Computed properties of PdNiAgIn2 (P3m1)

The starting structure is that of Ni2In3 (P-3m1), with 1/2 of the Ni replaced by Pd and 1/3 of the In replaced by Ag in one ordered arrangement.

How was it computed?
We optimised the atoms and lattice with plane-wave PBEsol in Quantum ESPRESSO, keeping the symmetry. For comparison we relaxed it with the machine-learned potential SevenNet-0.

Computing times, on virtual CPUs of a shared server
Method | k-points | One run
PBEsol (Quantum ESPRESSO) | 10×10×7 | 87 s on 8 CPUs
SevenNet-0 | n/a | under 1 s on 1 CPU
One run is the wall time to compute the 5-atom cell from scratch, at fixed geometry with those k-points, plus any analysis of its bands, orbitals and charges, which differs between methods.

The density of states is a broadened average over interpolated bands, and can be 20% or more from the value at the Fermi level itself. The properties listed below are for a state with no moment on Ni.

Where are the atoms?
Trigonal, P3m1 (No. 156), with a = 4.344 Å, c = 5.399 Å
Ni 1a (0, 0, 0.120)
Pd 1b (1/3, 2/3, 0.853)
Ag 1b (1/3, 2/3, 0.351)
In 1a (0, 0, 0.617), 1c (2/3, 1/3, 0.058)

What does the calculation predict?
Method | Formation energy (eV/atom) | Volume per atom (Å³) | Bulk modulus (GPa) | Density of states at E_F (states/eV per atom)
PBEsol | −0.225 | 17.65 | n/a | 0.52
SevenNet-0 | −0.232 | 18.52 | 93 | n/a

It has no band gap in PBEsol.

What is known of its stability?
At 0 K, SevenNet-0 finds no imaginary vibration in a supercell of 40 atoms.